IrPtAl4 (P4/mmm)

IrPtAl4 was built from IrCuAl4 (P4/mmm; itself made from Al2Cu by substitution) by replacing Cu by Pt.

PBEsol: plane-wave DFT (VASP), gave the structure
PET-OMat-S: machine-learned potential, relaxed for itself

Computing times, on virtual CPUs of a shared server
Method | k-points | One run
PBEsol (VASP) | 9×9×8 | not given
r2SCAN (GPAW) | 9×9×8 | 3.8 min on 6 CPUs
PET-OMat-S | n/a | under 1 s on 1 CPU
One run is the wall time to compute the 6-atom cell from scratch, at fixed geometry with those k-points, plus any analysis of its bands, orbitals and charges, which differs between methods.

A machine-learned potential finds that this structure, once disturbed, distorts and gains at least 20 meV per atom. The density of states is a broadened average over interpolated bands, and can be 20% or more from the value at the Fermi level itself.

{"space_group": "P4/mmm (No. 123)", "abc_angstrom": [4.304, 4.304, 5.556], "angles": [90, 90, 90], "sites": [["Al", "4i", 0, 0.5, 0.2545], ["Pt", "1a", 0, 0, 0], ["Ir", "1b", 0, 0, 0.5]]}

Method | Formation energy (eV/atom) | Volume per atom (Å³) | Bulk modulus (GPa) | Density of states at E_F (states/eV per atom)
PBEsol | −0.612 | 17.15 | n/a | 0.41
PET-OMat-S | −0.640 | 17.58 | 136 | n/a

It has no band gap in PBEsol, and the states at the Fermi level are mainly Ir d, Pt d and Al p.

At 0 K, PET-OMat-S finds it unstable, with imaginary vibration in a supercell of 48 atoms (down to 216i cm⁻¹).